BeCd3O4 (P3m1)

This crystal was modelled from BeZn3O4 (P3m1; itself made from ZnO by substitution) by replacing Zn by Cd.

Method
We optimised the atoms and lattice with plane-wave PBEsol in VASP, keeping the symmetry. We then ran the hybrid HSE06@PBE (GPAW) and PBE (Quantum ESPRESSO) on the result. For comparison we relaxed it with the machine-learned potential MACE-MPA-0+D3(BJ).

Computing times, on virtual CPUs of a shared server
Method | k-points | One run
PBEsol (VASP) | 8×8×2 | not given
PBE (Quantum ESPRESSO) | 8×8×2 | 3.3 min on 1 CPU
HSE06@PBE (GPAW) | 5×5×1 | not given
MACE-MPA-0+D3(BJ) | n/a | under 1 s on 1 CPU
One run is the wall time to compute the 8-atom cell from scratch, at fixed geometry with those k-points, plus any analysis of its bands, orbitals and charges, which differs between methods.

A machine-learned potential finds that this structure, once disturbed, distorts and gains at least 171 meV per atom.

Structure
The crystal is trigonal (P3m1). Its primitive cell in extended XYZ format, in Å:
8
Lattice="3.318 0 0 -1.659 2.8735 0 0 0 11.5163" pbc="T T T"
Be 0 1.916 5.898
O 1.659 0.958 5.41
O 0 1.916 2.215
O 1.659 0.958 10.57
O 0 1.916 7.438
Cd 1.659 0.958 3.251
Cd 0 1.916 0.085
Cd 1.659 0.958 8.441

Be has 4 O at 1.54 to 1.98 Å; Cd has 4 O at 2.13 to 2.18 Å.

Stability
At 0 K, MACE-MPA-0+D3(BJ) finds it unstable, with imaginary vibration at the zone centre (down to 227i cm⁻¹).

Properties
Method | Band gap (eV) | Formation energy (eV/atom) | Volume per atom (Å³)
PBEsol | 0.14 | −1.240 | 13.72
HSE06@PBE | 1.44 | n/a | n/a
MACE-MPA-0+D3(BJ) | n/a | −1.347 | 13.96
PBE | 0.25 | n/a | n/a

The PBEsol gap is so narrow that the bands may be crossed or inverted.